Relaxed structures: WAu5

In WAu5, every Au atom was replaced by Co or Ru. Each began in the structure of WAu5, and the atoms and the lattice relaxed within its symmetry.

WAu5 (P-62m), relaxed in PBEsol (VASP):
{"group": "P-62m", "cell": {"a": 4.924, "c": 4.755}, "sites": [["Au", "2c", "1/3", "2/3", 0], ["Au", "3g", 0, 0.3205, 0.5], ["W", "1a", 0, 0, 0]]}

WCo5 (P-62m), spin-polarized, relaxed in PBEsol (VASP):
{"group": "P-62m", "cell": {"a": 4.351, "c": 3.984}, "sites": [["Co", "2c", "1/3", "2/3", 0], ["Co", "3g", 0, 0.3517, 0.5], ["W", "1a", 0, 0, 0]]}

WRu5 (P-62m), relaxed in PBEsol (VASP):
{"group": "P-62m", "cell": {"a": 4.71, "c": 4.281}, "sites": [["Ru", "2c", "1/3", "2/3", 0], ["Ru", "3g", 0, 0.3397, 0.5], ["W", "1a", 0, 0, 0]]}

WRu5 (P-62m), held on the lattice of WAu5, relaxed in PBEsol (VASP):
{"group": "P-62m", "cell": {"a": 4.924, "c": 4.754}, "sites": [["Ru", "2c", "1/3", "2/3", 0], ["Ru", "3g", 0, 0.3408, 0.5], ["W", "1a", 0, 0, 0]]}
